Crystal record: FeCo2Pd (P-6m2)

FeCo2Pd was built from FeCo2Ni (P-6m2; itself made from Co by substitution) by replacing Ni by Pd.

Method
PBEsol: plane-wave DFT (VASP), gave the structure
PET-OMat-S: machine-learned potential, relaxed for itself

Computing times, on virtual CPUs of a shared server
Method | k-points | One run
PBEsol (VASP) | 18×18×5 | 4.4 min on 1 CPU
LAK (VASP) | 18×18×5 | 13 min on 2 CPUs
PET-OMat-S | n/a | under 1 s on 1 CPU
One run is the wall time to compute the 4-atom cell from scratch, at fixed geometry with those k-points, plus any analysis of its bands, orbitals and charges, which differs between methods.

The plasma energy is the unscreened one, from the bands' slopes on the Fermi surface, which was sampled on a fine grid of its own, and not on the k-mesh. It is not the plasmon's energy, which is shifted by transitions between bands. Among metals that have been measured, Drude fits to optical data mostly come within 10% of such values for simple and noble metals. They are up to about 40% lower for transition metals and their compounds, and lower still for strongly correlated ones. The mean over directions is a root mean square. Bulk FeCo2Pd was computed with parallel spins. At its relaxed geometry under PBEsol, one antiparallel start ends about 140 meV per magnetic atom higher, and no other order was tried.

Properties
Property | Method and value
Formation energy (eV/atom) | PBEsol gives 0.124, PET-OMat-S gives 0.088
Spin moment per atom (μB) | PBEsol gives 1.54
Volume per atom (Å³) | PBEsol gives 11.82, PET-OMat-S gives 12.34
Drude plasma energy (mean over directions), in eV | PBEsol gives 5.26

It has no band gap in PBEsol, and the states at the Fermi level are mainly Co d and Fe d.

Stability
At 0 K, PET-OMat-S finds no imaginary vibration in a supercell of 64 atoms. In PBEsol it is unstable against its elements.

Structure
The crystal is hexagonal (P-6m2). Its primitive cell in JSON:
{"lattice_angstrom": [[2.5776, 0.0, 0.0], [-1.2888, 2.2323, 0.0], [0.0, 0.0, 8.2202]], "species": ["Fe", "Co", "Co", "Pd"], "fractional": [[0.0, 0.0, 0.5], [0.3333, 0.6667, 0.2622], [0.3333, 0.6667, 0.7378], [0.0, 0.0, 0.0]]}